LiYZr2O6 (Amm2)

This crystal was modelled from NaLaZr2O6 (Cm; itself made from BaTiO3 by substitution) by replacing La by Y, then relaxing it anew from a structure of space group Cm, then replacing Na by Li.

We optimised the atoms and lattice with plane-wave PBE in our DFT code, keeping the symmetry. We then ran the hybrid PBE0@PBE (GPAW) on the result. For comparison we relaxed it with the machine-learned potential SevenNet-0.

Computing times, on virtual CPUs of a shared Intel Xeon (Granite Rapids) server
Method | k-points | One run
PBE (our DFT code) | 6×6×3 | 41 s on 1 CPU
r2SCAN (VASP) | 6×6×3 | not given
PBE0@PBE (GPAW) | 3×3×2 | not given
SevenNet-0 | n/a | under 1 s on 1 CPU
One run is the wall time to compute the 10-atom cell from scratch, at fixed geometry with those k-points, plus any analysis of its bands, orbitals and charges, which differs between methods.

A machine-learned potential finds that this structure, once disturbed, distorts and gains at least 111 meV per atom. The PBE0@PBE k-mesh misses a band edge, which was reached by a step of 0.21 eV along the PBE bands.

The crystal is orthorhombic (Amm2). Its primitive cell in JSON:
{"lattice_angstrom": [[3.0183, -2.8635, 0.0062], [3.0183, 2.8635, 0.0062], [-0.017, 0.0, 8.2176]], "species": ["O", "O", "O", "O", "O", "O", "Li", "Zr", "Zr", "Y"], "fractional": [[0.0235, 0.5619, 0.277], [0.5619, 0.0235, 0.277], [0.5491, 0.5491, 0.4971], [0.0235, 0.5619, 0.7172], [0.5619, 0.0235, 0.7172], [0.5537, 0.5537, 0.9971], [0.864, 0.864, 0.9971], [0.5025, 0.5025, 0.2436], [0.5025, 0.5025, 0.7506], [0.9152, 0.9152, 0.4971]]}

Band gap (eV): PBE gives 3.51, PBE0@PBE gives 5.74
Formation energy (eV/atom): PBE gives −3.078, SevenNet-0 gives −3.053
Volume per atom (Å³): PBE gives 14.20, SevenNet-0 gives 14.45
Harmonic-mean electron mass (m_e): PBE gives 0.561

In PBE the gap is indirect; the valence edge is mainly O p.

At 0 K, PBE finds it unstable, with imaginary vibration at the zone centre (down to 184i cm⁻¹).